Relaxed structures: HfCoSi

In HfCoSi, every Hf atom was replaced by Ni, Ge or Mo. Each began in the structure of HfCoSi, and the atoms and the lattice relaxed within its symmetry.

HfCoSi (F-43m), spin-polarized, relaxed in LDA (Quantum ESPRESSO):
{"group": "F-43m", "cell": {"a": 5.672}, "sites": [["Co", "4a", 0, 0, 0], ["Hf", "4d", 0.25, 0.25, 0.75], ["Si", "4c", 0.25, 0.25, 0.25]]}

HfCoSi (F-43m), spin-polarized, relaxed in MS2 (VASP):
{"group": "F-43m", "cell": {"a": 5.737}, "sites": [["Co", "4a", 0, 0, 0], ["Hf", "4d", 0.25, 0.25, 0.75], ["Si", "4c", 0.25, 0.25, 0.25]]}

NiCoSi (F-43m), relaxed in PBEsol (VASP):
{"group": "F-43m", "cell": {"a": 5.28}, "sites": [["Co", "4a", 0, 0, 0], ["Ni", "4d", 0.25, 0.25, 0.75], ["Si", "4c", 0.25, 0.25, 0.25]]}

NiCoSi (F-43m), relaxed in LDA (Quantum ESPRESSO):
{"group": "F-43m", "cell": {"a": 5.231}, "sites": [["Co", "4a", 0, 0, 0], ["Ni", "4d", 0.25, 0.25, 0.75], ["Si", "4c", 0.25, 0.25, 0.25]]}

NiCoSi (F-43m), relaxed in MS2 (VASP):
{"group": "F-43m", "cell": {"a": 5.279}, "sites": [["Co", "4a", 0, 0, 0], ["Ni", "4d", 0.25, 0.25, 0.75], ["Si", "4c", 0.25, 0.25, 0.25]]}

GeCoSi (F-43m), relaxed in MS2 (VASP):
{"group": "F-43m", "cell": {"a": 5.436}, "sites": [["Co", "4a", 0, 0, 0], ["Ge", "4d", 0.25, 0.25, 0.75], ["Si", "4c", 0.25, 0.25, 0.25]]}

MoCoSi (F-43m), spin-polarized, relaxed in LDA (Quantum ESPRESSO):
{"group": "F-43m", "cell": {"a": 5.45}, "sites": [["Co", "4a", 0, 0, 0], ["Mo", "4d", 0.25, 0.25, 0.75], ["Si", "4c", 0.25, 0.25, 0.25]]}

MoCoSi (F-43m), spin-polarized, relaxed in MS2 (VASP):
{"group": "F-43m", "cell": {"a": 5.503}, "sites": [["Co", "4a", 0, 0, 0], ["Mo", "4d", 0.25, 0.25, 0.75], ["Si", "4c", 0.25, 0.25, 0.25]]}

MoCoSi (F-43m), held on the lattice of HfCoSi, spin-polarized, relaxed in PBEsol (VASP):
{"group": "F-43m", "cell": {"a": 5.719}, "sites": [["Co", "4a", 0, 0, 0], ["Mo", "4d", 0.25, 0.25, 0.75], ["Si", "4c", 0.25, 0.25, 0.25]]}

MoCoSi (F-43m), held on the lattice of HfCoSi, spin-polarized, relaxed in LDA (Quantum ESPRESSO):
{"group": "F-43m", "cell": {"a": 5.672}, "sites": [["Co", "4a", 0, 0, 0], ["Mo", "4d", 0.25, 0.25, 0.75], ["Si", "4c", 0.25, 0.25, 0.25]]}

MoCoSi (F-43m), held on the lattice of HfCoSi, spin-polarized, relaxed in MS2 (VASP):
{"group": "F-43m", "cell": {"a": 5.737}, "sites": [["Co", "4a", 0, 0, 0], ["Mo", "4d", 0.25, 0.25, 0.75], ["Si", "4c", 0.25, 0.25, 0.25]]}
